Relaxed structures: Ba3CaTe2Se2

The Se and Te atoms of Ba3CaTe2Se2 were arranged in different patterns on the sites that they share. All patterns used one cell of 16 atoms with 8 of these sites, and the atoms and the lattice relaxed.

Ba3CaTe2Se2 (Imm2), relaxed in PBEsol (VASP):
{"group": "Imm2", "cell": {"a": 9.337, "b": 13.199, "c": 9.344}, "sites": [["Ba", "2a", 0, 0, 0.5061], ["Ba", "2a", 0, 0, 0.993], ["Ba", "8e", 0.2489, 0.2559, 0.2503], ["Ca", "2b", 0, 0.5, 0.0139], ["Ca", "2b", 0, 0.5, 0.4877], ["Se", "4c", 0.233, 0.5, 0.2507], ["Se", "4d", 0, 0.2564, 0.4998], ["Te", "4c", 0.2329, 0.5, 0.749], ["Te", "4d", 0, 0.2597, 0.9994]]}

Ba3CaTe2Se2 (Imm2), relaxed in r2SCAN (VASP):
{"group": "Imm2", "cell": {"a": 9.484, "b": 13.399, "c": 9.482}, "sites": [["Ba", "2a", 0, 0, 0.506], ["Ba", "2a", 0, 0, 0.9928], ["Ba", "8e", 0.2488, 0.2558, 0.2504], ["Ca", "2b", 0, 0.5, 0.0135], ["Ca", "2b", 0, 0.5, 0.4881], ["Se", "4c", 0.2325, 0.5, 0.2508], ["Se", "4d", 0, 0.2564, 0.4998], ["Te", "4c", 0.2334, 0.5, 0.7489], ["Te", "4d", 0, 0.2597, 0.9995]]}

Ba3CaTe2Se2 (Pm), relaxed in HSE06 (VASP):
{"group": "Pm", "cell": {"a": 8.167, "b": 4.717, "c": 8.197, "beta": 109.37}, "sites": [["Ba", "1a", 0.505, 0, 0.0186], ["Ba", "1a", 0.9951, 0, 0.4852], ["Ba", "1b", 0.0054, 0.5, 0.0118], ["Ca", "1b", 0.4964, 0.5, 0.4866], ["Se", "1a", 0.2645, 0, 0.2644], ["Se", "1b", 0.7413, 0.5, 0.2583], ["Te", "1a", 0.7333, 0, 0.7337], ["Te", "1b", 0.259, 0.5, 0.7413]]}

Ba3CaTe2Se2 (Pm), relaxed in PBEsol (VASP):
{"group": "Pm", "cell": {"a": 8.063, "b": 4.658, "c": 8.092, "beta": 109.38}, "sites": [["Ba", "1a", 0.0055, 0, 0.0124], ["Ba", "1b", 0.5051, 0.5, 0.0189], ["Ba", "1b", 0.995, 0.5, 0.4849], ["Ca", "1a", 0.4962, 0, 0.4859], ["Se", "1a", 0.7412, 0, 0.2585], ["Se", "1b", 0.265, 0.5, 0.265], ["Te", "1a", 0.2594, 0, 0.7411], ["Te", "1b", 0.7328, 0.5, 0.7334]]}

Ba3CaTe2Se2 (Pm), relaxed in r2SCAN (VASP):
{"group": "Pm", "cell": {"a": 8.189, "b": 4.728, "c": 8.212, "beta": 109.37}, "sites": [["Ba", "1a", 0.0056, 0, 0.0123], ["Ba", "1b", 0.5049, 0.5, 0.0186], ["Ba", "1b", 0.9949, 0.5, 0.4848], ["Ca", "1a", 0.4965, 0, 0.4867], ["Se", "1a", 0.7408, 0, 0.2585], ["Se", "1b", 0.2652, 0.5, 0.265], ["Te", "1a", 0.259, 0, 0.7409], ["Te", "1b", 0.7331, 0.5, 0.7333]]}

Ba3CaTe2Se2 (Ima2), relaxed in PBEsol (VASP):
{"group": "Ima2", "cell": {"a": 9.332, "b": 13.182, "c": 9.322}, "sites": [["Ba", "4b", 0.25, 0.0034, 0.241], ["Ba", "8c", 0.011, 0.244, 0.9991], ["Ca", "4b", 0.25, 0.005, 0.7588], ["Se", "4a", 0, 0, 0.9851], ["Se", "4b", 0.25, 0.241, 0.7502], ["Te", "4a", 0, 0, 0.5169], ["Te", "4b", 0.25, 0.7412, 0.2499]]}

Ba3CaTe2Se2 (Ima2), relaxed in r2SCAN (VASP):
{"group": "Ima2", "cell": {"a": 9.471, "b": 13.382, "c": 9.467}, "sites": [["Ba", "4b", 0.25, 0.0034, 0.2411], ["Ba", "8c", 0.0109, 0.2441, 0.9992], ["Ca", "4b", 0.25, 0.0048, 0.7583], ["Se", "4a", 0, 0, 0.985], ["Se", "4b", 0.25, 0.2408, 0.7504], ["Te", "4a", 0, 0, 0.5168], ["Te", "4b", 0.25, 0.7412, 0.2501]]}
